Relaxed structures from a DFT study of Gd on Hf's site in HfO2 (P42/nmc)

They can include metastable forms and reference structures, such as a clean host or a free molecule. Learned potentials proposed many of the starting structures, and made any amorphous part.

A periodic cell (GdHf19O40, charge -1), relaxed in r2SCAN:
60
Lattice="3.5764 7.1528 -5.2019 3.5764 7.1528 5.2019 7.1528 -3.5764 -5.2019" pbc="T T T"
O 9.812 2.545 -8.106
O 8.105 4.522 -7.517
Hf 6.289 4.479 -6.476
Hf 9.84 4.48 -6.467
O 6.316 2.662 -5.515
O 9.784 2.698 -5.513
O 6.311 6.286 -5.475
O 9.783 6.273 -5.521
O 13.465 9.779 -5.491
O 8.054 8.075 -4.965
O 8.073 0.886 -4.899
O 4.619 4.467 -4.889
O 8.018 4.475 -4.897
O 11.491 8.067 -4.902
Hf 8.046 -0.931 -3.927
Hf 4.439 2.681 -3.882
Hf 8.048 2.679 -3.9
Hf 4.448 6.255 -3.912
Hf 8.049 6.293 -3.927
Hf 11.626 6.277 -3.893
Hf 8.071 9.831 -3.91
Hf 11.625 9.834 -3.906
O 6.263 -0.738 -2.923
O 6.252 2.65 -2.908
O 9.846 2.713 -2.909
O 9.833 6.105 -2.922
O 6.255 6.202 -2.894
O 6.268 9.889 -2.894
O 9.862 9.97 -2.904
O 2.657 2.689 -2.845
O 4.326 8.05 -2.441
O 8.194 8.045 -2.446
O 4.443 0.944 -2.332
O 8.071 0.953 -2.29
O 4.459 4.418 -2.29
O 8.029 4.41 -2.292
O 11.572 7.992 -2.315
O 8.066 11.678 -2.29
Hf 2.685 0.893 -1.302
Hf 6.252 0.919 -1.334
Hf 9.848 4.442 -1.334
Hf 2.662 4.458 -1.275
Hf 6.249 4.472 -1.336
Gd 6.26 8.046 -1.303
Hf 9.837 8.031 -1.268
Hf 6.277 11.617 -1.335
O 2.634 2.653 -0.275
O 6.215 2.734 -0.288
O 9.895 6.241 -0.317
O 6.262 6.112 -0.16
O 6.261 9.976 -0.16
O 0.889 0.863 0.242
O 8.183 4.446 0.298
O 4.323 4.47 0.314
O 4.417 8.05 0.291
O 8.102 8.039 0.289
Hf 8.046 6.236 1.308
Hf 4.506 6.253 1.322
O 6.289 6.251 2.358
O 4.503 8 2.873

A periodic cell (GdHf19O40, charge +1), relaxed in r2SCAN:
60
Lattice="3.5764 7.1528 -5.2019 3.5764 7.1528 5.2019 7.1528 -3.5764 -5.2019" pbc="T T T"
O 9.913 2.903 -8.064
O 7.907 4.487 -7.647
Hf 6.152 4.459 -6.53
Hf 9.505 4.519 -6.471
O 6.338 2.659 -5.571
O 9.752 2.73 -5.451
O 6.202 6.239 -5.499
O 9.713 6.324 -5.476
O 13.51 9.763 -5.494
O 8.066 0.945 -5.005
O 4.587 4.373 -4.982
O 7.992 4.508 -4.988
O 7.953 8.081 -5.013
O 11.546 8.133 -4.995
O 4.538 8.024 -4.709
Hf 8.038 -0.816 -4.007
Hf 8.025 2.717 -3.958
Hf 4.497 6.136 -4.006
Hf 4.459 2.632 -3.908
Hf 8.102 6.321 -3.917
Hf 11.709 6.425 -3.888
Hf 8.042 9.813 -3.944
Hf 11.688 9.914 -3.91
O 9.849 9.912 -2.972
O 6.325 -1.152 -2.905
O 6.244 2.697 -2.92
O 9.767 2.679 -2.875
O 9.922 6.176 -2.925
O 6.226 6.294 -2.884
O 6.217 9.792 -2.885
O 2.711 2.593 -2.842
O 8.298 8.023 -2.541
O 4.505 0.793 -2.376
O 7.975 0.856 -2.404
O 4.434 4.498 -2.389
O 8.033 4.523 -2.382
O 11.726 8.086 -2.431
O 7.97 11.634 -2.376
Hf 6.241 4.508 -1.383
Hf 9.959 8.034 -1.356
Hf 6.16 11.596 -1.356
Hf 2.696 0.874 -1.305
Hf 6.235 0.952 -1.301
Hf 9.818 4.447 -1.343
Gd 6.531 8.025 -1.283
Hf 2.728 4.516 -1.238
O 4.368 8.079 -1.086
O 9.989 6.254 -0.356
O 2.6 2.699 -0.312
O 6.172 2.748 -0.336
O 6.299 6.094 -0.134
O 6.235 9.966 -0.145
O 8.215 4.45 0.201
O 4.331 4.47 0.249
O 8.197 8.009 0.261
O 4.448 8.065 0.391
Hf 8.024 6.199 1.309
Hf 4.453 6.159 1.382
O 6.24 6.251 2.352
O 4.476 7.942 2.913

A periodic cell (GdHf19O40, atomic moments summing to 0.9 μB), relaxed in r2SCAN:
60
Lattice="3.5764 7.1528 -5.2019 3.5764 7.1528 5.2019 7.1528 -3.5764 -5.2019" pbc="T T T"
O 9.807 2.521 -8.096
O 8.094 4.497 -7.553
Hf 6.276 4.498 -6.496
Hf 9.789 4.527 -6.464
O 6.399 2.674 -5.566
O 9.77 2.736 -5.528
O 9.845 6.313 -5.503
O 13.529 9.787 -5.48
O 6.238 6.3 -5.448
O 8.036 8.072 -4.994
O 11.52 8.127 -4.964
O 8.105 0.94 -4.949
O 4.64 4.388 -4.934
O 8.036 4.542 -4.947
O 4.43 8.028 -4.593
Hf 8.033 2.751 -3.951
Hf 11.609 6.349 -3.953
Hf 8.067 -0.765 -3.878
Hf 4.399 2.636 -3.878
Hf 4.455 6.093 -3.89
Hf 8.042 6.317 -3.904
Hf 8.067 9.843 -3.938
Hf 11.63 9.858 -3.896
O 6.253 -0.778 -2.896
O 2.618 2.594 -2.857
O 6.248 2.64 -2.941
O 9.81 2.711 -2.918
O 9.851 6.053 -2.927
O 6.25 6.181 -2.87
O 6.299 9.9 -2.877
O 9.843 9.976 -2.933
O 8.213 8.015 -2.471
O 4.482 0.943 -2.37
O 4.332 8.042 -2.402
O 11.567 7.988 -2.373
O 8.071 0.9 -2.345
O 4.425 4.399 -2.333
O 7.991 4.403 -2.336
O 8.069 11.713 -2.319
Hf 6.215 4.478 -1.351
Hf 2.766 0.896 -1.317
Hf 6.273 0.949 -1.35
Hf 9.763 4.441 -1.338
Hf 2.623 4.493 -1.265
Gd 6.286 8.041 -1.284
Hf 9.853 8.034 -1.286
Hf 6.281 11.641 -1.349
O 2.572 2.642 -0.273
O 6.187 2.745 -0.312
O 9.943 6.244 -0.311
O 6.262 6.093 -0.151
O 6.247 9.996 -0.162
O 8.206 4.443 0.263
O 4.293 4.483 0.288
O 8.128 8.036 0.253
O 4.437 8.056 0.362
Hf 8.062 6.229 1.281
Hf 4.504 6.251 1.36
O 6.323 6.27 2.357
O 4.485 7.857 3.139

A periodic cell (GdHf19O40, charge +1), relaxed in r2SCAN:
60
Lattice="3.5764 7.1528 -5.2019 3.5764 7.1528 5.2019 7.1528 -3.5764 -5.2019" pbc="T T T"
O 9.672 2.574 -7.993
O 8.047 4.473 -7.499
Hf 6.237 4.361 -6.49
Hf 9.829 4.409 -6.482
O 9.802 6.203 -5.464
O 6.257 6.286 -5.498
O 6.285 2.59 -5.448
O 9.84 2.662 -5.418
O 13.403 9.758 -5.428
O 8.08 8.01 -5.026
O 8.091 0.833 -4.889
O 4.587 4.439 -4.89
O 8.011 4.421 -4.907
O 11.536 7.989 -4.875
O 6.258 6.367 -4.01
Hf 8.033 -0.991 -3.916
Hf 4.586 2.615 -3.939
Hf 8.057 2.608 -3.918
Hf 4.171 6.23 -3.926
Hf 8.347 6.212 -3.931
Hf 7.985 9.725 -3.913
Hf 11.502 9.761 -3.853
Hf 11.789 6.232 -3.816
O 6.295 -0.883 -2.836
O 2.848 2.772 -2.761
O 6.301 2.764 -2.81
O 9.78 2.901 -2.849
O 9.996 6.138 -2.81
O 6.239 9.846 -2.828
O 9.754 9.908 -2.805
O 8.152 7.896 -2.481
O 4.539 0.913 -2.387
O 4.368 7.872 -2.449
O 8.076 0.969 -2.289
O 11.61 7.983 -2.269
O 7.998 11.746 -2.267
O 4.596 4.825 -2.232
O 7.924 4.859 -2.238
Hf 2.797 0.971 -1.354
Hf 6.288 0.836 -1.289
Hf 9.867 4.464 -1.314
Hf 9.825 7.942 -1.279
Hf 6.25 11.575 -1.261
Hf 6.276 4.381 -1.153
Hf 2.733 4.483 -1.242
Gd 6.256 8.039 -1.234
O 2.678 2.632 -0.213
O 6.247 2.618 -0.194
O 9.81 6.226 -0.227
O 6.251 6.114 -0.09
O 6.29 9.923 -0.101
O 0.767 0.86 0.21
O 4.398 4.401 0.345
O 8.098 4.374 0.318
O 4.439 8.044 0.326
O 8.108 8 0.279
Hf 8.051 6.183 1.331
Hf 4.508 6.243 1.368
O 6.303 6.245 2.46
O 4.592 8.062 2.885

A periodic cell (GdHf47O96, charge -1), relaxed in r2SCAN:
144
Lattice="0 -7.1528 10.4038 7.1528 -10.7293 0 7.1528 10.7293 0" pbc="T T T"
O 0.907 0.896 0.229
O 4.452 0.894 0.23
O 4.462 -6.253 0.284
O 8.031 -6.26 0.298
O 4.471 -2.679 0.289
O 8.053 -2.686 0.302
O 11.614 -2.687 0.301
O 8.053 0.896 0.299
O 11.609 0.896 0.298
O 4.482 4.466 0.299
O 8.039 4.479 0.283
O 8.034 8.055 0.291
Hf 8.023 -8.068 1.293
Hf 4.468 -4.464 1.306
Hf 8.055 -4.475 1.321
Hf 11.615 -4.476 1.318
Hf 0.869 -0.873 1.289
Hf 4.488 -0.875 1.289
Hf 8.063 -0.898 1.305
Hf 11.605 -0.903 1.302
Hf 4.486 2.661 1.294
Hf 8.052 2.699 1.291
Hf 11.607 2.693 1.294
Hf 8.043 6.268 1.303
O 9.831 -8.001 2.288
O 6.228 -7.942 2.292
O 6.256 -4.472 2.303
O 9.834 -4.486 2.328
O 2.677 -4.447 2.296
O 6.281 -0.997 2.292
O 13.384 -0.999 2.292
O 2.678 -0.942 2.283
O 9.834 -0.885 2.334
O 9.829 2.679 2.309
O 6.279 2.792 2.291
O 6.256 6.26 2.3
O 7.889 -9.831 2.76
O 4.619 0.89 2.762
O 4.439 -6.214 2.887
O 8.046 -6.235 2.913
O 0.889 -2.7 2.905
O 4.468 -2.706 2.904
O 8.071 -2.723 2.907
O 11.597 -2.722 2.905
O 8.034 0.891 2.884
O 11.626 0.9 2.883
O 4.466 4.489 2.911
O 8.066 4.513 2.885
Hf 6.228 -9.835 3.913
Hf 6.245 -6.256 3.892
Hf 9.834 -6.258 3.893
Hf 2.677 -6.23 3.907
Hf 2.679 -2.679 3.875
Hf 6.261 -2.679 3.899
Hf 9.835 -2.711 3.929
Hf 13.404 -2.682 3.901
Gd 2.678 0.892 3.896
Hf 6.279 0.894 3.913
Hf 9.831 0.89 3.914
Hf 6.266 4.471 3.895
O 6.17 -11.615 4.897
O 6.175 -8.052 4.893
O 6.25 -4.47 4.9
O 9.828 -4.511 4.943
O 13.4 -4.471 4.901
O 2.667 -4.427 4.919
O 6.324 -0.884 4.897
O 9.827 -0.91 4.908
O 6.323 2.676 4.895
O 9.823 2.702 4.889
O 2.667 -1.029 5.049
O 9.826 -7.919 5.053
O 4.4 -9.833 5.498
O 7.965 -9.835 5.509
O 7.926 -6.263 5.514
O 11.723 -6.264 5.512
O 4.436 -6.237 5.48
O 0.772 -2.676 5.511
O 4.575 -2.674 5.508
O 8.058 -2.7 5.505
O 11.591 -2.7 5.505
O 4.53 0.894 5.511
O 8.099 0.894 5.499
O 8.056 4.49 5.479
Hf 8.059 -11.629 6.522
Hf 4.465 -8.031 6.482
Hf 8.063 -8.04 6.522
Hf 11.596 -8.042 6.523
Hf 0.881 -4.462 6.493
Hf 4.475 -4.459 6.493
Hf 8.034 -4.482 6.507
Hf 11.624 -4.484 6.506
Hf 4.444 -0.9 6.522
Hf 8.041 -0.9 6.496
Hf 11.617 -0.898 6.493
Hf 8.042 2.695 6.483
O 6.246 -11.627 7.509
O 2.677 -8.038 7.494
O 6.246 -8.037 7.503
O 2.677 -4.46 7.498
O 6.25 -4.468 7.52
O 9.829 -4.475 7.517
O 13.408 -4.474 7.518
O 6.255 -0.895 7.508
O 9.829 -0.908 7.511
O 6.26 2.69 7.504
O 9.828 -11.582 7.577
O 9.827 -8.076 7.579
O 8.05 -13.397 8.103
O 4.462 -9.837 8.091
O 8.033 -9.835 8.115
O 0.888 -6.256 8.06
O 4.465 -6.254 8.06
O 8.05 -6.268 8.103
O 11.607 -6.271 8.102
O 4.454 -2.666 8.102
O 8.036 -2.683 8.099
O 11.622 -2.688 8.099
O 4.47 0.901 8.116
O 8.044 0.895 8.091
Hf 6.254 -13.406 9.108
Hf 2.677 -9.83 9.099
Hf 6.24 -9.837 9.104
Hf 9.827 -9.843 9.126
Hf 2.676 -6.258 9.08
Hf 6.241 -6.263 9.083
Hf 9.828 -6.262 9.131
Hf 13.416 -6.26 9.079
Hf 2.675 -2.681 9.13
Hf 6.25 -2.676 9.109
Hf 9.83 -2.672 9.094
Hf 6.263 0.897 9.102
O 6.252 -15.209 10.107
O 6.248 -11.62 10.108
O 2.679 -8.044 10.09
O 6.252 -8.039 10.107
O 9.831 -8.048 10.148
O 13.406 -8.036 10.106
O 2.678 -4.472 10.099
O 6.258 -4.481 10.106
O 9.825 -4.461 10.112
O 6.255 -0.889 10.106
O 9.824 -0.887 10.105
O 9.835 -11.633 10.152

A periodic cell (GdHf47O96, charge +1), relaxed in r2SCAN:
144
Lattice="0 -7.1528 10.4038 7.1528 -10.7293 0 7.1528 10.7293 0" pbc="T T T"
O 4.489 -2.677 0.245
O 0.85 0.91 0.166
O 4.52 0.911 0.161
O 4.438 -6.268 0.279
O 8.012 -6.263 0.311
O 8.038 -2.693 0.286
O 11.633 -2.693 0.285
O 8.08 0.885 0.314
O 11.592 0.886 0.317
O 4.496 4.467 0.304
O 8.081 4.461 0.274
O 8.02 8.051 0.259
O 2.691 -0.819 1.117
Hf 8.036 -8.083 1.246
Hf 4.438 -4.489 1.241
Hf 4.785 -0.874 1.249
Hf 4.512 2.649 1.245
Hf 8.103 6.236 1.244
Hf 11.689 -4.462 1.349
Hf 0.598 -0.875 1.251
Hf 8.15 -0.914 1.268
Hf 11.543 -0.916 1.27
Hf 8.061 2.679 1.326
Hf 11.639 2.681 1.331
Hf 8.007 -4.463 1.351
O 6.297 -7.978 2.321
O 9.848 -7.902 2.294
O 9.849 -4.497 2.286
O 2.695 -4.317 2.33
O 6.154 -4.224 2.28
O 6.249 2.752 2.32
O 9.846 2.795 2.322
O 6.383 6.501 2.285
O 6.457 -0.921 2.365
O 9.846 -0.874 2.378
O 13.235 -0.92 2.369
O 7.967 -9.935 2.722
O 4.579 0.795 2.718
O 4.481 -6.179 2.872
O 7.99 -6.083 2.934
O 8.094 -2.765 2.919
O 11.6 -2.761 2.918
O 1.019 -2.26 2.915
O 4.366 -2.258 2.907
O 8.087 1.012 2.915
O 11.61 1.011 2.915
O 4.557 4.639 2.927
O 8.067 4.555 2.868
Hf 9.851 -6.179 3.786
Hf 6.257 -9.837 3.892
Hf 2.699 -6.297 3.893
Hf 6.234 -2.656 3.874
Hf 9.845 -2.722 3.939
Hf 13.456 -2.658 3.876
Hf 6.288 0.893 3.891
Gd 2.697 1.05 3.946
Hf 6.228 -6.276 3.969
Hf 2.694 -2.718 4.013
Hf 9.849 0.87 3.972
Hf 6.319 4.459 3.968
O 6.291 -11.601 4.934
O 6.176 -8.079 4.92
O 2.699 -4.509 4.942
O 6.15 -4.436 4.884
O 13.54 -4.433 4.893
O 6.253 -0.871 4.931
O 9.841 -0.946 4.941
O 6.364 2.654 4.92
O 9.848 -4.516 4.97
O 2.694 -0.918 4.963
O 9.852 2.681 4.952
O 9.847 -7.776 5.058
O 4.431 -9.872 5.503
O 8.016 -9.764 5.494
O 4.478 -6.28 5.477
O 11.858 -6.228 5.547
O 0.935 -2.678 5.496
O 4.466 -2.675 5.487
O 8.018 -2.703 5.492
O 11.68 -2.7 5.491
O 8.112 0.864 5.507
O 4.532 0.964 5.492
O 8.069 4.449 5.476
O 7.836 -6.227 5.55
Hf 8.094 -11.584 6.462
Hf 4.498 -8.07 6.501
Hf 8.085 -7.994 6.548
Hf 11.636 -7.996 6.545
Hf 0.9 -4.481 6.478
Hf 4.514 -4.478 6.472
Hf 8.069 -4.464 6.523
Hf 11.652 -4.46 6.521
Hf 4.479 -0.855 6.462
Hf 8.055 -0.919 6.512
Hf 11.673 -0.92 6.515
Hf 8.069 2.662 6.506
O 6.31 -11.629 7.523
O 9.861 -11.594 7.535
O 6.273 -8.027 7.544
O 2.708 -4.515 7.51
O 6.284 -4.469 7.526
O 13.432 -4.473 7.531
O 9.86 -4.446 7.544
O 6.26 -0.899 7.522
O 9.861 -0.855 7.531
O 6.292 2.7 7.544
O 2.708 -8.064 7.588
O 9.86 -8.065 7.583
O 0.912 -6.238 8.025
O 4.501 -6.237 8.022
O 8.091 -13.437 8.095
O 4.515 -9.859 8.07
O 8.068 -9.833 8.091
O 8.088 -6.258 8.113
O 11.626 -6.262 8.114
O 4.476 -2.704 8.089
O 8.07 -2.662 8.089
O 11.65 -2.665 8.091
O 4.497 0.896 8.091
O 8.054 0.872 8.082
Hf 2.715 -9.936 9.029
Hf 2.709 -6.126 8.989
Hf 6.31 -13.419 9.095
Hf 6.289 -9.874 9.1
Hf 9.863 -9.869 9.085
Hf 9.857 -6.271 9.143
Hf 6.261 -6.243 9.07
Hf 13.456 -6.242 9.068
Hf 6.263 -2.689 9.09
Hf 9.862 -2.741 9.109
Hf 2.712 -2.64 9.113
Hf 6.281 0.854 9.101
O 2.683 -8.017 10.039
O 6.228 -15.203 10.12
O 6.254 -11.647 10.115
O 9.836 -11.625 10.126
O 6.289 -8.044 10.139
O 13.391 -8.043 10.141
O 6.291 -4.471 10.116
O 9.837 -4.491 10.137
O 2.684 -4.45 10.116
O 6.268 -0.92 10.119
O 9.838 -0.916 10.119
O 9.842 -8.076 10.161

A periodic cell (GdHf47O96, atomic moments summing to 0.9 μB), relaxed in r2SCAN:
144
Lattice="0 -7.1528 10.4038 7.1528 -10.7293 0 7.1528 10.7293 0" pbc="T T T"
O 4.436 0.897 0.223
O 4.529 -6.278 0.292
O 8.042 -6.185 0.282
O 4.46 -2.663 0.289
O 8.076 -2.664 0.279
O 11.651 -2.691 0.301
O 8.066 0.892 0.285
O 11.694 0.884 0.295
O 4.444 4.437 0.297
O 8.08 4.448 0.302
O 8.074 7.952 0.28
O 8.009 -9.852 0.599
Hf 8.042 -7.921 1.334
Hf 4.477 -4.47 1.295
Hf 11.63 -4.488 1.314
Hf 8.068 -4.415 1.324
Hf 0.89 -1.047 1.341
Hf 4.505 -0.881 1.296
Hf 8.076 -0.895 1.312
Hf 11.623 -0.918 1.313
Hf 4.513 2.658 1.319
Hf 8.07 2.674 1.317
Hf 11.623 2.683 1.309
Hf 8.054 6.197 1.339
O 6.23 -7.96 2.325
O 9.867 -7.985 2.314
O 2.689 -4.454 2.311
O 6.278 -4.498 2.304
O 9.841 -4.512 2.327
O 2.717 -0.974 2.317
O 6.296 -1.013 2.294
O 13.386 -1.01 2.323
O 9.845 -0.909 2.333
O 9.843 2.667 2.322
O 6.3 2.774 2.314
O 6.274 6.259 2.318
O 7.911 -9.847 2.8
O 4.642 0.886 2.758
O 8.058 -6.293 2.899
O 4.446 -6.22 2.892
O 0.906 -2.669 2.906
O 4.496 -2.73 2.902
O 8.084 -2.735 2.894
O 11.604 -2.743 2.904
O 8.047 0.879 2.88
O 11.619 0.884 2.879
O 4.498 4.488 2.914
O 8.08 4.505 2.945
Hf 6.195 -9.831 3.932
Hf 6.252 -6.253 3.895
Hf 9.859 -6.266 3.895
Hf 2.707 -6.228 3.947
Hf 2.717 -2.676 3.89
Hf 6.278 -2.683 3.903
Hf 9.85 -2.71 3.933
Hf 13.405 -2.681 3.918
Gd 2.718 0.888 3.9
Hf 6.294 0.895 3.929
Hf 9.831 0.895 3.927
Hf 6.269 4.467 3.938
O 6.172 -11.615 4.91
O 6.201 -8.044 4.911
O 6.27 -4.47 4.907
O 9.847 -4.511 4.941
O 13.427 -4.473 4.924
O 2.667 -4.424 4.94
O 6.33 -0.891 4.904
O 9.861 -0.909 4.915
O 6.341 2.668 4.922
O 9.85 2.695 4.91
O 9.842 -7.926 5.056
O 2.689 -1.024 5.062
O 4.443 -9.83 5.491
O 7.972 -9.842 5.481
O 7.955 -6.26 5.501
O 11.729 -6.269 5.509
O 4.451 -6.234 5.478
O 0.778 -2.668 5.511
O 4.572 -2.679 5.501
O 8.08 -2.696 5.5
O 11.617 -2.707 5.503
O 4.546 0.891 5.509
O 8.119 0.887 5.507
O 8.074 4.48 5.614
Hf 8.071 -11.62 6.525
Hf 4.48 -8.032 6.487
Hf 8.066 -8.045 6.495
Hf 11.597 -8.045 6.53
Hf 4.486 -4.455 6.503
Hf 8.049 -4.481 6.497
Hf 11.638 -4.483 6.515
Hf 0.885 -4.423 6.528
Hf 4.449 -0.902 6.525
Hf 8.054 -0.91 6.509
Hf 11.632 -0.901 6.494
Hf 8.044 2.662 6.544
O 6.258 -11.651 7.515
O 6.269 -8.072 7.51
O 2.705 -8.021 7.519
O 2.695 -4.523 7.519
O 6.272 -4.456 7.523
O 9.835 -4.476 7.522
O 13.413 -4.542 7.54
O 6.264 -0.909 7.518
O 9.842 -0.923 7.518
O 6.249 2.689 7.53
O 9.837 -11.615 7.584
O 9.818 -8.102 7.577
O 4.526 -6.267 8.046
O 8.061 -13.441 8.098
O 8.043 -9.875 8.095
O 4.464 -9.847 8.085
O 8.059 -6.27 8.085
O 11.584 -6.293 8.092
O 4.454 -2.701 8.099
O 8.051 -2.686 8.11
O 11.645 -2.721 8.097
O 4.476 0.885 8.109
O 8.055 0.894 8.096
O 0.897 -6.314 8.331
Hf 6.264 -13.397 9.127
Hf 2.688 -9.85 9.124
Hf 6.244 -9.826 9.084
Hf 9.834 -9.839 9.116
Hf 2.776 -6.265 9.084
Hf 6.281 -6.263 9.093
Hf 9.817 -6.267 9.121
Hf 13.343 -6.272 9.131
Hf 2.681 -2.682 9.147
Hf 6.252 -2.7 9.095
Hf 9.854 -2.696 9.089
Hf 6.261 0.866 9.114
O 6.342 -15.203 10.127
O 6.239 -11.595 10.108
O 9.865 -11.619 10.149
O 13.485 -8.079 10.132
O 2.621 -8.045 10.123
O 6.258 -8.035 10.11
O 9.869 -8.041 10.148
O 2.581 -4.492 10.122
O 6.262 -4.487 10.123
O 9.878 -4.485 10.124
O 6.237 -0.932 10.12
O 9.912 -0.924 10.109

A periodic cell (GdHf19O40, charge +1), relaxed in HSE06:
60
Lattice="3.5764 7.1528 -5.2019 3.5764 7.1528 5.2019 7.1528 -3.5764 -5.2019" pbc="T T T"
O 9.675 2.577 -7.973
O 8.048 4.472 -7.518
Hf 6.241 4.368 -6.491
Hf 9.83 4.408 -6.483
O 6.256 6.289 -5.461
O 6.288 2.595 -5.429
O 9.841 2.662 -5.398
O 9.814 6.202 -5.446
O 13.391 9.754 -5.412
O 8.082 8.008 -5.043
O 8.092 0.835 -4.909
O 4.584 4.44 -4.911
O 8.015 4.424 -4.926
O 11.535 7.99 -4.895
O 6.257 6.373 -4.027
Hf 8.034 -0.995 -3.918
Hf 4.583 2.618 -3.936
Hf 8.057 2.608 -3.919
Hf 4.167 6.23 -3.92
Hf 8.347 6.214 -3.925
Hf 7.986 9.725 -3.912
Hf 11.508 9.762 -3.851
Hf 11.786 6.233 -3.817
O 6.298 -0.885 -2.813
O 6.3 2.763 -2.79
O 9.778 2.895 -2.829
O 9.992 6.141 -2.79
O 6.241 9.85 -2.815
O 9.757 9.901 -2.787
O 2.846 2.773 -2.748
O 4.373 7.875 -2.463
O 8.15 7.899 -2.492
O 4.535 0.909 -2.404
O 8.076 0.965 -2.31
O 7.92 4.856 -2.252
O 11.61 7.983 -2.29
O 8.001 11.743 -2.287
O 4.599 4.823 -2.246
Hf 2.791 0.965 -1.357
Hf 6.29 0.835 -1.291
Hf 9.861 4.463 -1.306
Hf 9.829 7.948 -1.277
Hf 6.251 11.575 -1.267
Hf 6.274 4.375 -1.152
Hf 2.732 4.48 -1.239
Gd 6.254 8.043 -1.236
O 2.673 2.627 -0.196
O 6.245 2.618 -0.173
O 9.815 6.23 -0.205
O 6.252 6.117 -0.077
O 6.293 9.921 -0.087
O 0.769 0.856 0.191
O 4.398 4.399 0.326
O 8.1 4.375 0.299
O 4.433 8.044 0.309
O 8.112 8.004 0.266
Hf 8.054 6.183 1.335
Hf 4.504 6.244 1.367
O 6.303 6.246 2.477
O 4.588 8.06 2.863

A periodic cell (GdHf19O40, net moment 1 μB), relaxed in HSE06:
60
Lattice="3.5764 7.1528 -5.2019 3.5764 7.1528 5.2019 7.1528 -3.5764 -5.2019" pbc="T T T"
O 9.803 2.516 -8.075
O 8.107 4.493 -7.576
Hf 6.281 4.498 -6.5
Hf 9.801 4.524 -6.465
O 6.39 2.673 -5.548
O 9.772 2.738 -5.51
O 9.845 6.309 -5.485
O 13.533 9.783 -5.467
O 6.223 6.301 -5.431
O 8.095 0.944 -4.968
O 4.632 4.382 -4.955
O 8.038 4.546 -4.973
O 8.04 8.075 -5.015
O 11.525 8.125 -4.983
O 4.421 8.027 -4.558
Hf 8.033 2.758 -3.956
Hf 8.067 -0.753 -3.872
Hf 4.403 2.632 -3.875
Hf 4.454 6.08 -3.884
Hf 8.04 6.323 -3.909
Hf 11.61 6.349 -3.947
Hf 8.07 9.846 -3.937
Hf 11.634 9.853 -3.896
O 6.252 -0.773 -2.873
O 6.252 2.643 -2.921
O 9.809 2.707 -2.9
O 9.844 6.059 -2.911
O 6.252 6.175 -2.854
O 6.303 9.908 -2.861
O 9.847 9.97 -2.915
O 2.624 2.603 -2.837
O 8.203 8.019 -2.488
O 4.477 0.943 -2.386
O 8.076 0.9 -2.363
O 7.993 4.407 -2.358
O 4.331 8.039 -2.448
O 11.559 7.988 -2.385
O 4.434 4.401 -2.35
O 8.071 11.711 -2.335
Hf 6.275 0.945 -1.352
Hf 2.767 0.896 -1.321
Hf 9.763 4.442 -1.344
Hf 2.625 4.49 -1.264
Hf 6.223 4.48 -1.346
Gd 6.275 8.042 -1.293
Hf 9.844 8.034 -1.286
Hf 6.286 11.637 -1.348
O 2.564 2.639 -0.256
O 6.187 2.745 -0.294
O 9.941 6.246 -0.296
O 6.263 6.097 -0.132
O 6.245 9.99 -0.145
O 8.188 4.437 0.237
O 8.129 8.034 0.241
O 4.295 4.484 0.269
O 4.436 8.058 0.348
Hf 8.069 6.222 1.279
Hf 4.509 6.255 1.367
O 6.332 6.269 2.375
O 4.487 7.866 3.114

A periodic cell (GdHf19O40, charge -1), relaxed in HSE06:
60
Lattice="3.5764 7.1528 -5.2019 3.5764 7.1528 5.2019 7.1528 -3.5764 -5.2019" pbc="T T T"
O 9.812 2.547 -8.087
O 8.107 4.517 -7.538
Hf 6.293 4.479 -6.474
Hf 9.837 4.478 -6.464
O 6.315 2.663 -5.496
O 9.783 2.698 -5.496
O 6.309 6.285 -5.459
O 9.788 6.27 -5.5
O 13.461 9.778 -5.472
O 8.055 8.075 -4.98
O 8.074 0.886 -4.917
O 4.617 4.464 -4.91
O 8.02 4.476 -4.917
O 11.492 8.069 -4.921
Hf 8.045 -0.93 -3.934
Hf 4.437 2.679 -3.88
Hf 8.05 2.681 -3.905
Hf 4.448 6.254 -3.916
Hf 8.05 6.292 -3.934
Hf 11.626 6.28 -3.894
Hf 8.073 9.832 -3.917
Hf 11.623 9.833 -3.908
O 6.265 -0.742 -2.901
O 6.253 2.652 -2.888
O 9.847 2.713 -2.888
O 9.832 6.109 -2.899
O 6.255 6.198 -2.88
O 6.268 9.893 -2.879
O 9.861 9.969 -2.884
O 2.656 2.69 -2.827
O 4.318 8.049 -2.466
O 8.203 8.045 -2.467
O 4.443 0.942 -2.349
O 8.07 0.954 -2.31
O 4.46 4.422 -2.31
O 8.03 4.41 -2.311
O 11.569 7.997 -2.334
O 8.063 11.673 -2.309
Hf 2.687 0.892 -1.3
Hf 6.251 0.919 -1.33
Hf 9.848 4.44 -1.33
Hf 2.657 4.458 -1.273
Hf 6.251 4.469 -1.334
Gd 6.261 8.044 -1.298
Hf 9.84 8.035 -1.263
Hf 6.272 11.622 -1.333
O 2.634 2.652 -0.257
O 6.218 2.736 -0.271
O 9.889 6.242 -0.299
O 6.261 6.103 -0.138
O 6.262 9.986 -0.14
O 0.889 0.862 0.224
O 8.183 4.445 0.281
O 4.326 4.471 0.293
O 8.108 8.038 0.275
O 4.414 8.052 0.277
Hf 8.048 6.235 1.308
Hf 4.506 6.254 1.32
O 6.288 6.25 2.376
O 4.503 8.001 2.854
